Relaxed structures: SrSb2SnO6

A uniaxial stress strained SrSb2SnO6 along [0001]. Positive strain is tensile. Indices refer to the conventional cell of the ordered crystal (R3). The atoms and the rest of the lattice relaxed, so that the only stress is the imposed one.

SrSb2SnO6 (R3), +1.5% uniaxial strain along [0001], relaxed in PBEsol:
{"group": "R3", "cell": {"a": 6.013, "c": 16.478}, "sites": [["O", "9b", 0.0191, 0.4695, 0.7959], ["O", "9b", 0.0572, 0.7847, 0.6127], ["Sb", "3a", 0, 0, 0.2038], ["Sb", "3a", 0, 0, 0.6934], ["Sn", "3a", 0, 0, 0.5168], ["Sr", "3a", 0, 0, 0.0086]]}

SrSb2SnO6 (R3), +3% uniaxial strain along [0001], relaxed in PBEsol:
{"group": "R3", "cell": {"a": 6.01, "c": 16.721}, "sites": [["O", "9b", 0.1245, 0.7337, 0.0546], ["O", "9b", 0.1414, 0.3522, 0.5366], ["Sb", "3a", 0, 0, 0.3089], ["Sb", "3a", 0, 0, 0.7969], ["Sn", "3a", 0, 0, 0.4826], ["Sr", "3a", 0, 0, 0.9895]]}

SrSb2SnO6 (R3), +4.5% uniaxial strain along [0001], relaxed in PBEsol (doubtful):
{"group": "R3", "cell": {"a": 6.005, "c": 16.965}, "sites": [["O", "9b", 0.0186, 0.4797, 0.7975], ["O", "9b", 0.0543, 0.5896, 0.2781], ["Sb", "3a", 0, 0, 0.2024], ["Sb", "3a", 0, 0, 0.6889], ["Sn", "3a", 0, 0, 0.5179], ["Sr", "3a", 0, 0, 0.0122]]}

SrSb2SnO6 (R3), +4.5% uniaxial strain along [0001], other dimensions held, relaxed in PBEsol:
{"group": "R3", "cell": {"a": 6.016, "c": 16.965}, "sites": [["O", "9b", 0.0187, 0.4806, 0.7976], ["O", "9b", 0.0544, 0.5885, 0.2781], ["Sb", "3a", 0, 0, 0.2023], ["Sb", "3a", 0, 0, 0.6888], ["Sn", "3a", 0, 0, 0.5179], ["Sr", "3a", 0, 0, 0.012]]}
